Relaxed structures: MnFe3Ni2

Films of MnFe3Ni2 with (001) faces were cut to different thicknesses. Each has the bulk's composition, and bare surfaces. Indices refer to the conventional cell of the ordered crystal (C2/m). On the tetragonal axes of the simpler crystal in which Mn and Ni aren't told apart, (001) is of the type {110}. The in-plane lattice was held at the bulk's, and all atoms relaxed.

The (001) surface of MnFe3Ni2 (C2/m), 5.2 Å film, spin-polarized, relaxed in PBEsol:
12
Lattice="4.9617 -0.0012 0 -0.1046 4.9606 0 0 0 16.5043" pbc="T T F"
Mn 1.821 1.859 6.336
Fe 4.302 1.859 6.526
Fe 1.769 4.339 6.526
Ni 4.249 4.339 6.54
Ni 0.607 0.619 8.252
Fe 3.087 0.619 8.252
Fe 0.554 3.1 8.252
Ni 3.035 3.099 8.252
Ni 1.821 1.859 9.965
Fe 4.302 1.859 9.979
Fe 1.769 4.339 9.979
Mn 4.249 4.339 10.169

The (001) surface of MnFe3Ni2 (C2/m), 10.4 Å film, spin-polarized, relaxed in PBEsol (doubtful):
24
Lattice="4.9617 -0.0012 0 -0.1046 4.9606 0 0 0 21.6955" pbc="T T F"
Mn 1.821 1.86 6.354
Fe 4.3 1.862 6.552
Fe 1.772 4.338 6.552
Ni 4.248 4.338 6.563
Ni 0.631 0.645 8.25
Fe 3.109 0.597 8.256
Fe 0.532 3.121 8.256
Ni 3.009 3.073 8.261
Ni 1.818 1.856 9.984
Fe 4.299 1.857 9.984
Fe 1.767 4.337 9.984
Mn 4.253 4.342 9.985
Ni 0.608 0.621 11.712
Fe 3.089 0.619 11.712
Fe 0.554 3.101 11.712
Mn 3.031 3.094 11.71
Ni 1.795 1.833 13.445
Fe 4.278 1.879 13.439
Fe 1.79 4.317 13.439
Ni 4.274 4.364 13.435
Fe 3.088 0.614 15.143
Fe 0.55 3.1 15.143
Ni 3.035 3.099 15.132
Mn 0.605 0.618 15.341

The (001) surface of MnFe3Ni2 (C2/m), 15.6 Å film, spin-polarized, relaxed in PBEsol (doubtful):
36
Lattice="4.9617 -0.0012 0 -0.1046 4.9606 0 0 0 26.8867" pbc="T T F"
Mn 1.827 1.865 6.355
Fe 4.306 1.858 6.54
Fe 1.768 4.343 6.54
Ni 4.245 4.335 6.558
Ni 0.632 0.645 8.245
Fe 3.111 0.596 8.253
Fe 0.531 3.123 8.253
Ni 3.01 3.074 8.257
Ni 1.816 1.854 9.982
Fe 4.297 1.862 9.98
Fe 1.772 4.335 9.98
Mn 4.255 4.344 9.986
Ni 0.606 0.619 11.714
Fe 3.09 0.621 11.71
Fe 0.557 3.103 11.71
Mn 3.031 3.095 11.697
Ni 1.82 1.858 13.443
Fe 4.3 1.857 13.443
Fe 1.767 4.338 13.443
Ni 4.248 4.338 13.443
Mn 0.608 0.621 15.19
Fe 3.083 0.613 15.177
Fe 0.549 3.095 15.177
Ni 3.033 3.097 15.172
Ni 1.823 1.862 16.905
Fe 4.304 1.853 16.907
Fe 1.763 4.342 16.907
Mn 4.242 4.331 16.9
Ni 0.629 0.642 18.63
Fe 3.108 0.593 18.634
Fe 0.528 3.12 18.634
Ni 3.007 3.07 18.642
Fe 4.295 1.857 20.347
Fe 1.767 4.333 20.347
Ni 4.251 4.34 20.329
Mn 1.813 1.851 20.532
